NaCo3Ge2 (P6/mmm)

The starting structure is that of NaPd3Si2 (Imm2), with Pd replaced by Co, and Si replaced by Ge.

Method
VASP relaxed the atoms and the lattice in PBE, with PBE PAW potentials (Na_pv, Co, Ge_d), a 520 eV cutoff, Gaussian smearing of 0.1 eV and 6×6×6 k-points along the computed cell's own vectors. The spins are collinear and spin–orbit coupling is left out, so no moment has an orbital part. An atom's moment is the part within a sphere round it, so the atoms' moments needn't add up to the cell's. In a test, such moments on V to Ni lay typically 0.2 to 0.4 μB from measured ordered moments. In a test, a search of spin orders like the one below ended with antiparallel spins for three in four known antiferromagnets, and with parallel ones for seven in eight ferromagnets.

Computing times, on virtual CPUs of a shared server
Method | k-points | Work | Runs | Total CPU time
PBE (VASP) | 6×6×6 | 1 cell of 12 atoms, relaxed | 7 | 5.6 h
A total includes any relaxation, mostly from another method's geometry, and further runs for band edges, spin states, other properties or references, whose cells and meshes can differ.

The PBE formation energy is against the pure elements, each relaxed by the same method, and has no fitted corrections. In a test on known compounds, such values lay typically 0.05 eV per atom from measured enthalpies, and over 0.18 in one case of ten. It doesn't show whether the crystal is stable against other compounds.

Results
Net spin moment of the 12-atom cell: PBE gives 4.17 μB
Formation energy: PBE gives −0.018 eV/atom
Volume: PBE gives 14.58 Å³ per atom

In PBE the state given has parallel spins, and no gap or one of under 0.1 eV. Its spins started with sizes of 2.5 μB on Co. The crystal was first relaxed from a start with parallel spins, and two other patterns of signs were then tried at that geometry. The first state is the one given. The nearest other had antiparallel spins that cancel, and lay within 1 meV per atom of Co of it, above or below. So small a difference leaves the true order open. The relaxation kept the symmetry of the atoms and their starting spins. Any distortions of under 0.02 Å were then averaged out. The crystal started in the space group Imm2 and ended in P6/mmm.

Structure
The crystal is hexagonal, P6/mmm (No. 191), with a = 5.190 Å, c = 3.749 Å. These and the sites are of the conventional cell, and the computed one has 12 atoms.

Element | Site | Position | Spin moment in PBE (μB)
Na | 1a | 0, 0, 0 | −0.01
Co | 3g | 0, 1/2, 1/2 | 0.74
Ge | 2c | 1/3, 2/3, 0 | −0.02